Fe4Ni3 (R-3m)

Fe4Ni3 was built from Fe4Co3 (R-3m; itself made from Fe by substitution) by replacing Co by Ni.

How was it computed?
The geometry is from PBE (VASP, 450 eV cutoff) under symmetry constraints. Values from the machine-learned potential PET-OMat-S follow a separate relaxation.

Computing times, on virtual CPUs of a shared Intel Xeon (Granite Rapids) server
Method | k-points | One run
PBE (VASP) | 18×18×18 | 5.8 min on 16 CPUs
PET-OMat-S | n/a | under 1 s on 1 CPU
One run is the wall time to compute the 7-atom cell from scratch, at fixed geometry with those k-points, plus any analysis of its bands, orbitals and charges, which differs between methods.

A machine-learned potential finds that this structure, once disturbed, distorts and gains at least 17 meV per atom. The density of states is a broadened average over interpolated bands, and can be 20% or more from the value at the Fermi level itself. The spins were started parallel, and another order may lie lower.

What does the calculation predict?
Property | Method and value
Formation energy (eV/atom) | PBE gives 0.028, PET-OMat-S gives 0.025
Spin moment per atom (μB) | PBE gives 1.74
Volume per atom (Å³) | PBE gives 11.44, PET-OMat-S gives 11.33
Density of states at E_F (states/eV per atom) | PBE gives 0.93

It has no band gap in PBE, and the states at the Fermi level are mainly Fe d and Ni d.

What is known of its stability?
At 0 K, PET-OMat-S finds it unstable against strain. In PBE it is unstable against its elements.

Where are the atoms?
Trigonal, R-3m (No. 166, hexagonal axes), with a = 2.519 Å, c = 43.696 Å
Fe 6c (0, 0, 0.0701), 6c (0, 0, 0.2138)
Ni 3b (0, 0, 1/2), 6c (0, 0, 0.3570)